Relaxed structures: GeS2

Films of GeS2 with (010) faces were cut to different thicknesses. Each has the bulk's composition, and bare surfaces. The in-plane lattice was held at the bulk's, and all atoms relaxed.

GeS2 (Fdd2), relaxed in HSE06:
{"group": "Fdd2", "cell": {"a": 10.952, "b": 22.789, "c": 8.323}, "sites": [["Ge", "8a", 0, 0, 0.2578], ["Ge", "16b", 0.1113, 0.1131, 0.4899], ["S", "16b", 0.0434, 0.4281, 0.5855], ["S", "16b", 0.0865, 0.2745, 0.6517], ["S", "16b", 0.0896, 0.3715, 0.9985]]}

The (010) surface of GeS2 (Fdd2), 9.4 Å film, relaxed in HSE06:
15
Lattice="6.8774 0.1037 0 -1.9461 6.5971 0 0 0 20.9774" pbc="T T F"
S 0.712 6.622 6.483
S 0.251 2.826 7.467
Ge 1.74 1.24 8.149
Ge 0.669 4.996 8.06
S 2.665 5.321 8.954
S -1.007 5.99 9.184
S 3.401 1.9 9.478
Ge 2.701 3.731 10.489
S 0.745 3.855 11.5
S 5.961 0.862 11.794
S 4.23 4.169 12.024
Ge 0.609 2.072 12.828
Ge 4.513 2.166 12.918
S 2.566 1.123 13.51
S 6.053 2.691 14.494

The (010) surface of GeS2 (Fdd2), 9.4 Å film, relaxed in PBEsol:
15
Lattice="6.7942 -0.0359 0 -2.0546 6.4762 0 0 0 20.9774" pbc="T T F"
S 0.333 6.42 6.605
S 0.046 2.7 7.685
Ge 0.497 4.863 8.247
Ge 1.61 1.189 8.319
S 2.582 5.289 8.899
S 3.393 1.892 9.473
S -1.105 5.848 9.518
Ge 2.707 3.74 10.489
S 5.854 0.727 11.459
S 0.739 3.845 11.504
S 4.225 4.08 12.079
Ge 0.599 1.933 12.658
Ge 4.437 1.964 12.73
S 2.507 0.889 13.292
S 5.973 2.269 14.372

The (010) surface of GeS2 (Fdd2), 15.0 Å film, relaxed in HSE06:
24
Lattice="6.8774 0.1037 0 -1.9461 6.5971 0 0 0 26.6193" pbc="T T F"
S 3.652 0.106 6.454
S 0.948 2.876 6.97
Ge 2.263 1.22 7.847
Ge 1.14 4.989 7.816
S -0.821 5.946 8.393
S 2.623 5.199 9.442
S 3.621 1.824 9.499
Ge 2.415 3.322 10.576
S 0.282 2.737 10.834
S 3.455 3.953 12.434
Ge 0.207 2.07 12.957
S 5.353 0.792 13.126
S 1.914 0.74 13.493
Ge 3.646 2.122 13.662
S 0.016 3.901 14.185
S 3.721 2.789 15.785
Ge 5.854 3.374 16.043
S 0.182 1.773 17.12
S -0.815 5.147 17.177
S 2.617 5.998 18.227
Ge 5.702 1.272 18.773
Ge 4.579 5.041 18.804
S 4.387 2.928 19.649
S 0.213 0.054 20.165

The (010) surface of GeS2 (Fdd2), 15.0 Å film, relaxed in PBEsol:
24
Lattice="6.7942 -0.0359 0 -2.0546 6.4762 0 0 0 26.6193" pbc="T T F"
S 3.614 0.067 6.527
S 0.839 2.723 7.117
Ge 1.05 4.839 7.925
Ge 2.235 1.135 7.969
S -0.928 5.73 8.554
S 2.586 5.118 9.497
S 3.635 1.754 9.591
Ge 2.363 3.234 10.629
S 0.224 2.589 10.764
S 3.303 3.87 12.54
Ge 0.095 2.008 12.916
S 5.129 0.619 13.054
S 1.732 0.637 13.565
Ge 3.492 1.99 13.703
S -0.094 3.888 14.079
S 3.621 2.571 15.855
Ge 5.76 3.216 15.991
S 0.238 1.772 17.028
S -0.811 5.136 17.122
S 2.469 5.712 18.065
Ge 5.632 1.117 18.65
Ge 4.447 4.821 18.694
S 4.236 2.705 19.503
S 0.217 0.085 20.093

The (010) surface of GeS2 (Fdd2), 20.7 Å film, relaxed in HSE06:
33
Lattice="6.8774 0.1037 0 -1.9461 6.5971 0 0 0 32.2612" pbc="T T F"
S 3.264 0.532 6.471
S 0.568 3.309 7.005
Ge 0.777 5.422 7.849
Ge 1.885 1.652 7.871
S -1.183 6.375 8.441
S 3.256 2.256 9.509
S 2.285 5.641 9.455
Ge 2.088 3.77 10.602
S -0.062 3.296 10.926
S 3.166 4.308 12.466
Ge -0.053 2.356 12.941
S 5.066 1.105 13.009
S 1.678 0.983 13.23
Ge 3.351 2.408 13.593
S -0.144 3.922 14.505
S 3.393 3.078 15.718
Ge 5.58 3.022 16.131
S 6.284 0.95 16.543
S -0.682 4.318 17.756
Ge 5.657 0.711 18.668
S 2.847 5.288 19.031
S 3.903 1.962 19.253
Ge 4.673 4.043 19.321
S 0.648 0.996 19.796
S 5.573 4.314 21.335
Ge -1.491 6.404 21.659
S 2.183 0.551 22.807
S 5.54 0.575 22.752
S 1.969 4.055 23.82
Ge 0.476 5.644 24.412
Ge 3.424 5.684 24.39
S 5.398 4.919 25.256
S 3.892 0.07 25.79

The (010) surface of GeS2 (Fdd2), 20.7 Å film, relaxed in PBEsol:
33
Lattice="6.7942 -0.0359 0 -2.0546 6.4762 0 0 0 32.2612" pbc="T T F"
S 3.295 0.532 6.594
S 0.515 3.178 7.15
Ge 1.888 1.583 8.023
Ge 0.724 5.289 7.972
S -1.269 6.162 8.576
S 2.264 5.566 9.543
S 3.234 2.171 9.697
Ge 2.007 3.706 10.707
S -0.167 3.215 10.903
S 2.979 4.237 12.636
Ge -0.193 2.319 12.942
S 4.819 0.956 13.001
S 1.471 0.872 13.278
Ge 3.152 2.28 13.675
S -0.253 3.903 14.498
S 3.222 2.88 15.826
Ge 5.434 2.81 16.131
S 6.159 0.719 16.435
S -0.681 4.218 17.763
Ge 5.606 0.474 18.586
S 2.707 4.927 18.983
S 3.846 1.671 19.261
Ge 4.583 3.768 19.319
S 0.732 0.926 19.625
S 5.431 4.06 21.358
Ge -1.541 6.317 21.554
S 5.477 0.52 22.564
S 2.213 0.639 22.718
S 1.778 3.919 23.685
Ge 3.262 5.536 24.238
Ge 0.352 5.563 24.29
S 5.193 4.699 25.111
S 3.894 0.091 25.667
